Relaxed structures: RbLiPdF6

One point defect at a time was put into RbLiPdF6: F vacancy; H interstitial. The perfect cell has 27 atoms. Its lattice was held, and the atoms relaxed.

RbLiPdF6 (P312), relaxed in HSE06:
{"group": "P312", "cell": {"a": 5.277, "c": 6.185}, "sites": [["F", "6l", 0.379, 0.0249, 0.6727], ["Li", "1d", "1/3", "2/3", 0.5], ["Pd", "1f", "2/3", "1/3", 0.5], ["Rb", "1a", 0, 0, 0]]}

RbLiPdF6 (P312), relaxed in PBEsol:
{"group": "P312", "cell": {"a": 5.25, "c": 6.129}, "sites": [["F", "6l", 0.3754, 0.021, 0.6756], ["Li", "1d", "1/3", "2/3", 0.5], ["Pd", "1f", "2/3", "1/3", 0.5], ["Rb", "1a", 0, 0, 0]]}

A neutral F vacancy in RbLiPdF6 (P312), 27-atom cell, spin-polarized, relaxed in HSE06:
26
Lattice="2.6387 -4.5703 -6.1855 -5.2773 0 -6.1855 2.6387 4.5703 -6.1855" pbc="T T T"
F -0.837 -1.69 -14.379
F -1.072 1.597 -14.323
Rb -2.61 -4.537 -12.395
Rb -0.057 -0.121 -12.286
F 1.137 -1.83 -10.536
F -1.659 -2.81 -10.42
F 1.151 1.548 -10.417
F -1.761 2.874 -10.351
F 3.453 0.115 -10.314
F -1.897 0.164 -10.323
Li 0.109 2.868 -9.509
Pd -0.099 -2.957 -9.303
Li 2.571 -1.594 -9.303
Li -2.64 -1.463 -9.29
Pd 2.677 1.489 -9.262
Pd -2.606 1.567 -9.255
F -0.961 -1.611 -8.224
F 1.94 0.068 -8.233
F -3.289 0.171 -8.159
F -1.006 1.737 -8.222
F 1.74 2.788 -8.223
F 1.433 -2.968 -8.133
Rb -0.121 0.056 -6.116
F 0.887 -1.717 -4.1
F 1.089 1.586 -4.108
F -2.136 0.002 -4.043

A neutral F vacancy in RbLiPdF6 (P312), 27-atom cell, spin-polarized, relaxed in PBEsol:
26
Lattice="2.625 -4.5465 -6.129 -5.2499 0 -6.129 2.625 4.5465 -6.129" pbc="T T T"
F -0.865 -1.673 -14.235
F -1.05 1.598 -14.181
Rb -2.6 -4.508 -12.28
Rb -0.039 -0.119 -12.189
F 1.153 -1.844 -10.486
F -1.676 -2.8 -10.329
F 1.115 1.533 -10.333
F -1.742 2.888 -10.255
F -1.852 0.149 -10.23
F 3.429 0.087 -10.232
Li 0.102 2.875 -9.403
Pd -0.097 -2.94 -9.223
Li 2.569 -1.593 -9.207
Li -2.64 -1.465 -9.19
Pd 2.655 1.48 -9.179
Pd -2.588 1.558 -9.164
F 1.455 -2.943 -8.062
F -0.961 -1.608 -8.117
F -3.276 0.144 -8.068
F 1.911 0.055 -8.134
F -0.988 1.747 -8.109
F 1.718 2.8 -8.138
Rb -0.124 0.063 -6.061
F 0.881 -1.7 -4.094
F -2.111 0.011 -4.054
F 1.076 1.563 -4.093

A neutral F vacancy in RbLiPdF6 (P312), 27-atom cell, spin-polarized, relaxed in r2SCAN:
26
Lattice="2.6018 -4.5065 -6.2082 -5.2037 0 -6.2082 2.6018 4.5065 -6.2082" pbc="T T T"
F -0.884 -1.656 -14.429
F -1.025 1.597 -14.376
Rb -0.038 -0.117 -12.36
F 1.138 -1.798 -10.596
F -1.674 -2.774 -10.454
F 1.093 1.511 -10.452
F -1.727 2.88 -10.365
F -1.822 0.143 -10.347
F 3.415 0.073 -10.342
Li 0.099 2.848 -9.525
Pd -0.094 -2.924 -9.345
Li 2.547 -1.579 -9.324
Li -2.615 -1.449 -9.312
Pd -2.571 1.544 -9.279
Pd 2.634 1.468 -9.296
F 1.694 2.79 -8.259
F 1.462 -2.929 -8.184
F -0.955 -1.589 -8.233
F 1.893 0.046 -8.243
F -3.256 0.124 -8.19
F -0.976 1.744 -8.215
Rb -5.172 0.028 -6.228
Rb -0.12 0.058 -6.15
F 0.877 -1.675 -4.141
F -2.08 -0.004 -4.115
F 1.055 1.543 -4.139

A neutral H interstitial in RbLiPdF6 (P312), 27-atom cell, spin-polarized, relaxed in HSE06:
28
Lattice="2.6387 -4.5703 -6.1855 -5.2773 0 -6.1855 2.6387 4.5703 -6.1855" pbc="T T T"
F -0.863 -1.661 -14.609
F 1.966 0.016 -14.467
F -1.025 1.743 -14.449
Rb -0.064 -0.002 -12.436
F -1.517 -3.038 -10.415
F 0.931 -1.849 -10.423
F 3.28 0.162 -10.404
F -1.653 2.752 -10.397
F -1.931 0.021 -10.315
F 0.892 1.482 -10.208
Pd 0.075 -3.172 -9.356
Pd -2.666 1.524 -9.392
Li -2.414 -1.773 -9.269
Li 2.635 -1.445 -9.333
Pd 2.531 1.459 -9.183
Li 0.012 2.928 -9.228
F -3.646 0.187 -8.404
F 1.652 -3.15 -8.317
F -0.771 -1.849 -8.261
F -1.221 1.564 -8.17
F 2.098 -0.226 -8.027
F 1.609 2.715 -8.033
Rb 0.028 0.061 -6.384
Rb 2.532 4.451 -6.132
F 1.149 1.669 -4.408
F -1.878 -0.006 -4.241
F 0.827 -1.166 -4.035
H 0.953 -0.541 -3.302

A neutral H interstitial in RbLiPdF6 (P312), 27-atom cell, spin-polarized, relaxed in PBEsol:
28
Lattice="2.625 -4.5465 -6.129 -5.2499 0 -6.129 2.625 4.5465 -6.129" pbc="T T T"
F -0.867 -1.636 -14.453
F 1.95 0.014 -14.307
F -1.007 1.743 -14.278
Rb -0.066 0.006 -12.324
F 0.933 -1.833 -10.372
F -1.527 -3.035 -10.349
F -1.926 0.005 -10.251
F 3.281 0.151 -10.313
F -1.632 2.755 -10.318
F 0.879 1.458 -10.122
Pd 0.075 -3.154 -9.28
Li 2.617 -1.45 -9.264
Pd -2.658 1.518 -9.312
Li -2.419 -1.758 -9.22
Pd 2.525 1.458 -9.089
Li 0.02 2.918 -9.143
F -3.657 0.168 -8.322
F 1.669 -3.117 -8.239
F -0.772 -1.809 -8.192
F -1.199 1.549 -8.084
F 2.107 -0.239 -7.923
F 1.587 2.711 -7.931
Rb 0.04 0.052 -6.318
Rb 2.5 4.428 -6.077
F 1.113 1.683 -4.385
F -1.861 -0.039 -4.213
F 0.831 -1.175 -3.995
H 0.967 -0.534 -3.229

A neutral H interstitial in RbLiPdF6 (P312), 27-atom cell, spin-polarized, relaxed in r2SCAN:
28
Lattice="2.6018 -4.5065 -6.2082 -5.2037 0 -6.2082 2.6018 4.5065 -6.2082" pbc="T T T"
F -0.849 -1.618 -14.632
F 1.924 0.008 -14.504
F -0.988 1.727 -14.475
Rb -0.064 0.003 -12.485
F 0.93 -1.81 -10.504
F -1.627 2.753 -10.453
F -1.547 -2.978 -10.444
F -1.895 -0.005 -10.376
F 3.257 0.116 -10.435
F 0.856 1.435 -10.256
Pd 0.071 -3.125 -9.404
Li 2.602 -1.462 -9.382
Pd -2.619 1.505 -9.423
Li -2.392 -1.687 -9.288
Li 0.013 2.896 -9.275
Pd 2.498 1.425 -9.211
F 1.689 -3.123 -8.395
F -3.563 0.14 -8.406
F -0.742 -1.776 -8.292
F -1.143 1.558 -8.219
F 1.568 2.695 -8.059
F 2.071 -0.265 -8.041
Rb 0.029 0.08 -6.388
Rb 2.5 4.409 -6.17
F 1.084 1.648 -4.394
F -1.873 -0.053 -4.275
F 0.782 -1.149 -4.042
H 0.894 -0.533 -3.294
